Relaxed structures: Mg

One point defect at a time was put into pure Mg: Mg vacancy; Mg interstitial; N interstitial. The perfect cell has 27 atoms. Its lattice was held, and the atoms relaxed.

Mg (Fm-3m), relaxed in RPBE (VASP):
{"group": "Fm-3m", "cell": {"a": 4.563}, "sites": [["Mg", "4a", 0, 0, 0]]}

A neutral Mg vacancy in Mg (Fm-3m), 27-atom cell, relaxed in PBEsol (Quantum ESPRESSO):
{"group": "Fm-3m", "cell": {"a": 13.473}, "sites": [["Mg", "24e", 0, 0, 0.3329], ["Mg", "32f", 0.1668, 0.1668, 0.3332], ["Mg", "48h", 0, 0.165, 0.165]]}

A neutral Mg vacancy in Mg (Fm-3m), 27-atom cell, relaxed in RPBE (VASP):
{"group": "Fm-3m", "cell": {"a": 13.688}, "sites": [["Mg", "24e", 0, 0, 0.3328], ["Mg", "32f", 0.1668, 0.1668, 0.3332], ["Mg", "48h", 0, 0.1651, 0.1651]]}

A neutral Mg interstitial in Mg (Fm-3m), 27-atom cell, relaxed in PBEsol (Quantum ESPRESSO):
{"group": "Fm-3m", "cell": {"a": 13.473}, "sites": [["Mg", "4a", 0, 0, 0], ["Mg", "4b", 0, 0, 0.5], ["Mg", "24e", 0, 0, 0.304], ["Mg", "32f", 0.1643, 0.1643, 0.3357], ["Mg", "48h", 0, 0.1676, 0.1676]]}

A neutral Mg interstitial in Mg (Fm-3m), 27-atom cell, relaxed in RPBE (VASP):
{"group": "Fm-3m", "cell": {"a": 13.688}, "sites": [["Mg", "4a", 0, 0, 0], ["Mg", "4b", 0, 0, 0.5], ["Mg", "24e", 0, 0, 0.3039], ["Mg", "32f", 0.1643, 0.1643, 0.3357], ["Mg", "48h", 0, 0.1676, 0.1676]]}

A neutral N interstitial in Mg (Fm-3m), 27-atom cell, relaxed in PBEsol (Quantum ESPRESSO):
{"group": "Fm-3m", "cell": {"a": 13.473}, "sites": [["Mg", "4a", 0, 0, 0], ["Mg", "24e", 0, 0, 0.3386], ["Mg", "32f", 0.1684, 0.1684, 0.3316], ["Mg", "48h", 0, 0.1669, 0.1669], ["N", "4b", 0, 0, 0.5]]}

A neutral N interstitial in Mg (Fm-3m), 27-atom cell, relaxed in RPBE (VASP):
{"group": "Fm-3m", "cell": {"a": 13.688}, "sites": [["Mg", "4a", 0, 0, 0], ["Mg", "24e", 0, 0, 0.3387], ["Mg", "32f", 0.1685, 0.1685, 0.3315], ["Mg", "48h", 0, 0.1668, 0.1668], ["N", "4b", 0, 0, 0.5]]}
